Computed properties of Ba2Y2Li3Ag (I4mm)

This crystal was modelled from BaYAg2 (P4/mmm) by replacing 75% of the Ag by Li in an ordered pattern.

The geometry is from r2SCAN (our DFT code, 500 eV cutoff) under symmetry constraints. Values from the hybrid HSE06 (our DFT code) and PBEsol (our DFT code) follow a separate relaxation.

Computing times, on virtual CPUs of a shared AMD EPYC server
Method | k-points | One run
r2SCAN (our DFT code) | 7×7×7 | 84 s on 1 CPU
PBEsol (our DFT code) | 7×7×7 | 58 s on 1 CPU
r2SCAN+SOC (our DFT code) | 7×7×7 | 84 s on 2 CPUs
HSE06 (our DFT code) | 6×6×6 | 62 s on 6 CPUs
One run is the wall time to compute the 8-atom cell from scratch, at fixed geometry with those k-points, plus any analysis of its bands, orbitals and charges, which differs between methods.

HSE06 tends to make a metal's bands too wide and its moments too large, so a GGA is often nearer to measurement. The density of states is a broadened average over interpolated bands, and can be 20% or more from the value at the Fermi level itself.

data_Ba2Y2Li3Ag
_symmetry_space_group_name_H-M 'I4mm'
_symmetry_Int_Tables_number 107
_cell_length_a 5.517
_cell_length_b 5.517
_cell_length_c 16.493
_cell_angle_alpha 90
_cell_angle_beta 90
_cell_angle_gamma 90
loop_
_atom_site_label
_atom_site_fract_x
_atom_site_fract_y
_atom_site_fract_z
Y1 0 0.5 0.2594
Li1 0 0 0.1488
Li2 0 0 0.646
Li3 0 0 0.3567
Ag1 0 0 0.8441
Ba1 0 0.5 0.4927

Property | Method and value
Formation energy (eV/atom) | r2SCAN gives 0.032, HSE06 gives 0.036, PBEsol gives 0.039
Volume per atom (Å³) | r2SCAN gives 31.37, HSE06 gives 31.74, PBEsol gives 29.53
Bulk modulus (GPa) | HSE06 gives 20, PBEsol gives 23
Density of states within 0.4 eV of E_F (states/eV per atom) | r2SCAN gives 1.00, HSE06 gives 0.86, PBEsol gives 1.08
Shear modulus (GPa) | HSE06 gives 11, PBEsol gives 12
Debye temperature from elasticity (K) | HSE06 gives 177, PBEsol gives 185

It has no band gap in r2SCAN. It has none in HSE06 either. SCAN+rVV10 in the program VASP has no result, as its relaxation didn't settle in 14 steps.

At 0 K, r2SCAN finds no imaginary vibration at the zone centre. In r2SCAN it is unstable against its elements.